Crystal record: Cd5S4Se (I4/mmm)

Cd5S4Se was modelled from Pb5S4Se (I4/mmm; itself made from PbS by substitution) by replacing Pb by Cd.

Method
VASP relaxed the cell in LDA, with PBE PAW potentials (S, Se, Cd), a 500 eV cutoff, Gaussian smearing of 0.1 eV. A copy was also relaxed with the machine-learned potential PET-OMat-S and rSCAN (VASP).

Computing times, on virtual CPUs of a shared server
Method | k-points | Work | Runs | Total CPU time
LDA (VASP) | 6×6×6 or 7×7×7 | 5 cells of 10 atoms, relaxed | 53 | 2 h
rSCAN (VASP) | 6×6×6 or 7×7×7 | 5 cells of 10 atoms, relaxed | 34 | 5.1 h
PET-OMat-S | n/a | 5 cells of 10 atoms, relaxed, some with phonons and elastic constants | 116 | 0.7 min
This crystal was computed as one of a series. A total includes any relaxation, mostly from another method's geometry, and further runs for band edges, spin states, other properties or references, whose cells and meshes can differ.

The formation energy's elemental references include the S8 molecule.

Structure
The crystal is tetragonal (I4/mmm). Its primitive cell in extended XYZ format, in Å:
10
Lattice="0 -3.8231 0 -3.8231 0 0 1.9115 -1.9115 -13.5085" pbc="T T T"
S 0 -3.823 -2.738
S -1.912 -1.912 -5.432
S 0 -3.823 -8.077
S -1.912 -1.912 -10.771
Se -1.912 -1.912 0
Cd 0 -3.823 -10.714
Cd 0 0 0
Cd -1.912 -1.912 -2.794
Cd 0 -3.823 -5.408
Cd -1.912 -1.912 -8.1

Properties
Method | Band gap (eV) | Formation energy (eV/atom) | Volume per atom (Å³) | Bulk modulus (GPa)
LDA | 0.00 | −0.566 | 19.74 | n/a
PET-OMat-S | n/a | −0.499 | 21.45 | 69
rSCAN | 0.29 | n/a | 20.90 | n/a

It has no band gap in LDA, and the states at the Fermi level are mainly S p and Se p.

Stability
At 0 K, PET-OMat-S finds no imaginary vibration in a supercell of 40 atoms.